Relaxed structures: Mg2SiO4

In Mg2SiO4, one Si atom in 6 was replaced by B, In or Sb. All runs used one cell of 42 atoms, in which the atoms and the lattice relaxed.

Mg2SiO4 (P-3m1), relaxed in r2SCAN+rVV10:
{"group": "P-3m1", "cell": {"a": 5.917, "c": 4.771}, "sites": [["Mg", "1a", 0, 0, 0], ["Mg", "3f", 0, 0.5, 0.5], ["O", "2d", "1/3", "2/3", 0.7345], ["O", "6i", 0.1879, 0.3759, 0.2233], ["Si", "2d", "1/3", "2/3", 0.0727]]}

B substituting for Si in Mg2SiO4 (P-3m1), 1 in 6, spin-polarized, relaxed in r2SCAN:
{"group": "R3", "cell": {"a": 10.248, "c": 14.234}, "sites": [["B", "3a", 0, 0, 0.9796], ["Mg", "9b", 0.0001, 0.8364, 0.1616], ["Mg", "9b", 0.0002, 0.8358, 0.8356], ["Mg", "9b", 0.0006, 0.3346, 0.669], ["Mg", "9b", 0.1667, 0.1665, 0.4995], ["O", "3a", 0, 0, 0.0804], ["O", "3a", 0, 0, 0.4205], ["O", "3a", 0, 0, 0.756], ["O", "9b", 0.0001, 0.1456, 0.2567], ["O", "9b", 0.0003, 0.1455, 0.5921], ["O", "9b", 0.0003, 0.6668, 0.9105], ["O", "9b", 0.0035, 0.5231, 0.4076], ["O", "9b", 0.1335, 0.0004, 0.9336], ["O", "9b", 0.1453, 0.8096, 0.0732], ["O", "9b", 0.1478, 0.8131, 0.4082], ["Si", "3a", 0, 0, 0.307], ["Si", "3a", 0, 0, 0.6425], ["Si", "9b", 0.0025, 0.668, 0.3571]]}

B substituting for Si in Mg2SiO4 (P-3m1), 1 in 6, spin-polarized, relaxed in PBEsol:
{"group": "R3", "cell": {"a": 10.259, "c": 14.271}, "sites": [["B", "3a", 0, 0, 0.6464], ["Mg", "9b", 0.0001, 0.8364, 0.828], ["Mg", "9b", 0.0002, 0.8359, 0.5028], ["Mg", "9b", 0.0005, 0.3349, 0.3353], ["Mg", "9b", 0.1665, 0.1665, 0.1663], ["O", "3a", 0, 0, 0.0876], ["O", "3a", 0, 0, 0.4234], ["O", "3a", 0, 0, 0.7473], ["O", "9b", 0.0009, 0.6667, 0.5765], ["O", "9b", 0.004, 0.5232, 0.0741], ["O", "9b", 0.1338, 0.0005, 0.6009], ["O", "9b", 0.1458, 0.8098, 0.7396], ["O", "9b", 0.146, 0.0002, 0.2589], ["O", "9b", 0.1461, 0, 0.9233], ["O", "9b", 0.1486, 0.8143, 0.0749], ["Si", "3a", 0, 0, 0.3097], ["Si", "3a", 0, 0, 0.9738], ["Si", "9b", 0.003, 0.6686, 0.0234]]}

B substituting for Si in Mg2SiO4 (P-3m1), 1 in 6, spin-polarized, relaxed in r2SCAN+rVV10:
{"group": "R3", "cell": {"a": 10.209, "c": 14.215}, "sites": [["B", "3a", 0, 0, 0.9797], ["Mg", "9b", 0.0001, 0.8363, 0.1617], ["Mg", "9b", 0.0002, 0.8358, 0.8356], ["Mg", "9b", 0.0007, 0.3326, 0.0022], ["Mg", "9b", 0.1667, 0.1664, 0.4995], ["O", "3a", 0, 0, 0.0805], ["O", "3a", 0, 0, 0.4206], ["O", "3a", 0, 0, 0.7562], ["O", "9b", 0.0001, 0.1461, 0.2566], ["O", "9b", 0.0003, 0.1461, 0.5921], ["O", "9b", 0.0004, 0.6668, 0.9103], ["O", "9b", 0.0036, 0.5227, 0.4077], ["O", "9b", 0.134, 0.0004, 0.9336], ["O", "9b", 0.1457, 0.8101, 0.0732], ["O", "9b", 0.1482, 0.8136, 0.4083], ["Si", "3a", 0, 0, 0.3071], ["Si", "3a", 0, 0, 0.6427], ["Si", "9b", 0.0025, 0.668, 0.357]]}

In substituting for Si in Mg2SiO4 (P-3m1), 1 in 6, spin-polarized, relaxed in r2SCAN:
{"group": "R3", "cell": {"a": 10.303, "c": 14.653}, "sites": [["In", "3a", 0, 0, 0.6539], ["Mg", "9b", 0.0012, 0.8357, 0.4945], ["Mg", "9b", 0.0023, 0.8324, 0.1666], ["Mg", "9b", 0.0033, 0.3351, 0.9962], ["Mg", "9b", 0.1668, 0.6714, 0.5086], ["O", "3a", 0, 0, 0.0926], ["O", "3a", 0, 0, 0.416], ["O", "3a", 0, 0, 0.7851], ["O", "9b", 0.0002, 0.1659, 0.5737], ["O", "9b", 0.0017, 0.1465, 0.9353], ["O", "9b", 0.0041, 0.6669, 0.2463], ["O", "9b", 0.0072, 0.5238, 0.4082], ["O", "9b", 0.1387, 0.8053, 0.0726], ["O", "9b", 0.146, 0.0025, 0.2575], ["O", "9b", 0.1514, 0.811, 0.4047], ["Si", "3a", 0, 0, 0.3061], ["Si", "3a", 0, 0, 0.9822], ["Si", "9b", 0.0006, 0.6728, 0.6906]]}

In substituting for Si in Mg2SiO4 (P-3m1), 1 in 6, spin-polarized, relaxed in PBEsol:
{"group": "R3", "cell": {"a": 10.324, "c": 14.684}, "sites": [["In", "3a", 0, 0, 0.987], ["Mg", "9b", 0.0007, 0.8358, 0.8284], ["Mg", "9b", 0.0022, 0.3352, 0.3288], ["Mg", "9b", 0.0026, 0.8325, 0.5], ["Mg", "9b", 0.1671, 0.6721, 0.8417], ["O", "3a", 0, 0, 0.1185], ["O", "3a", 0, 0, 0.4266], ["O", "3a", 0, 0, 0.7502], ["O", "9b", 0.0006, 0.1671, 0.9076], ["O", "9b", 0.0019, 0.147, 0.2687], ["O", "9b", 0.0041, 0.667, 0.5789], ["O", "9b", 0.007, 0.5233, 0.7415], ["O", "9b", 0.1392, 0.8057, 0.4058], ["O", "9b", 0.1464, 0.0026, 0.591], ["O", "9b", 0.1517, 0.8115, 0.738], ["Si", "3a", 0, 0, 0.3159], ["Si", "3a", 0, 0, 0.6399], ["Si", "9b", 0.0006, 0.6728, 0.0236]]}

In substituting for Si in Mg2SiO4 (P-3m1), 1 in 6, spin-polarized, relaxed in r2SCAN+rVV10:
{"group": "R3", "cell": {"a": 10.264, "c": 14.635}, "sites": [["In", "3a", 0, 0, 0.9875], ["Mg", "9b", 0.0012, 0.8357, 0.8276], ["Mg", "9b", 0.002, 0.8322, 0.4999], ["Mg", "9b", 0.0035, 0.3348, 0.3302], ["Mg", "9b", 0.1668, 0.6715, 0.842], ["O", "3a", 0, 0, 0.1185], ["O", "3a", 0, 0, 0.426], ["O", "3a", 0, 0, 0.7494], ["O", "9b", 0.0003, 0.166, 0.9068], ["O", "9b", 0.0014, 0.1468, 0.2685], ["O", "9b", 0.0044, 0.667, 0.5794], ["O", "9b", 0.0076, 0.5232, 0.7416], ["O", "9b", 0.1389, 0.8055, 0.4059], ["O", "9b", 0.1464, 0.0022, 0.5907], ["O", "9b", 0.1523, 0.8116, 0.738], ["Si", "3a", 0, 0, 0.3155], ["Si", "3a", 0, 0, 0.6394], ["Si", "9b", 0.0007, 0.6731, 0.0238]]}

Sb substituting for Si in Mg2SiO4 (P-3m1), 1 in 6, spin-polarized, relaxed in r2SCAN:
{"group": "R3", "cell": {"a": 10.328, "c": 14.656}, "sites": [["Mg", "9b", 0.0017, 0.8343, 0.826], ["Mg", "9b", 0.0019, 0.8326, 0.4999], ["Mg", "9b", 0.006, 0.3341, 0.3307], ["Mg", "9b", 0.1653, 0.6699, 0.8425], ["O", "3a", 0, 0, 0.1186], ["O", "3a", 0, 0, 0.4255], ["O", "3a", 0, 0, 0.7493], ["O", "9b", 0.0001, 0.5282, 0.0726], ["O", "9b", 0.0001, 0.161, 0.9082], ["O", "9b", 0.0012, 0.1462, 0.2682], ["O", "9b", 0.0045, 0.6671, 0.5797], ["O", "9b", 0.0068, 0.5237, 0.7421], ["O", "9b", 0.1459, 0.0024, 0.5908], ["O", "9b", 0.1507, 0.8111, 0.7384], ["Sb", "3a", 0, 0, 0.9832], ["Si", "3a", 0, 0, 0.3149], ["Si", "3a", 0, 0, 0.639], ["Si", "9b", 0.001, 0.6732, 0.0241]]}

Sb substituting for Si in Mg2SiO4 (P-3m1), 1 in 6, spin-polarized, relaxed in PBEsol:
{"group": "R3", "cell": {"a": 10.342, "c": 14.686}, "sites": [["Mg", "9b", 0.0017, 0.8342, 0.4929], ["Mg", "9b", 0.002, 0.8326, 0.1665], ["Mg", "9b", 0.0058, 0.3342, 0.9974], ["Mg", "9b", 0.1652, 0.67, 0.5092], ["O", "3a", 0, 0, 0.0926], ["O", "3a", 0, 0, 0.4166], ["O", "3a", 0, 0, 0.7853], ["O", "9b", 0.0001, 0.5279, 0.7392], ["O", "9b", 0.0002, 0.1619, 0.5752], ["O", "9b", 0.0012, 0.1467, 0.9347], ["O", "9b", 0.0048, 0.6674, 0.2458], ["O", "9b", 0.0071, 0.5232, 0.4087], ["O", "9b", 0.1464, 0.0025, 0.2575], ["O", "9b", 0.1515, 0.8115, 0.4051], ["Sb", "3a", 0, 0, 0.6503], ["Si", "3a", 0, 0, 0.306], ["Si", "3a", 0, 0, 0.9817], ["Si", "9b", 0.001, 0.6735, 0.6905]]}

Sb substituting for Si in Mg2SiO4 (P-3m1), 1 in 6, spin-polarized, relaxed in r2SCAN+rVV10:
{"group": "R3", "cell": {"a": 10.288, "c": 14.634}, "sites": [["Mg", "9b", 0.0017, 0.8342, 0.4928], ["Mg", "9b", 0.0019, 0.8326, 0.1665], ["Mg", "9b", 0.0059, 0.3342, 0.9975], ["Mg", "9b", 0.1652, 0.6699, 0.5092], ["O", "3a", 0, 0, 0.0923], ["O", "3a", 0, 0, 0.4162], ["O", "3a", 0, 0, 0.7852], ["O", "9b", 0.0001, 0.1616, 0.5749], ["O", "9b", 0.0001, 0.5277, 0.7392], ["O", "9b", 0.0012, 0.1466, 0.9347], ["O", "9b", 0.0047, 0.6673, 0.2462], ["O", "9b", 0.0068, 0.5231, 0.4087], ["O", "9b", 0.1464, 0.0024, 0.2575], ["O", "9b", 0.1512, 0.8115, 0.4051], ["Sb", "3a", 0, 0, 0.65], ["Si", "3a", 0, 0, 0.3059], ["Si", "3a", 0, 0, 0.9816], ["Si", "9b", 0.001, 0.6733, 0.6906]]}
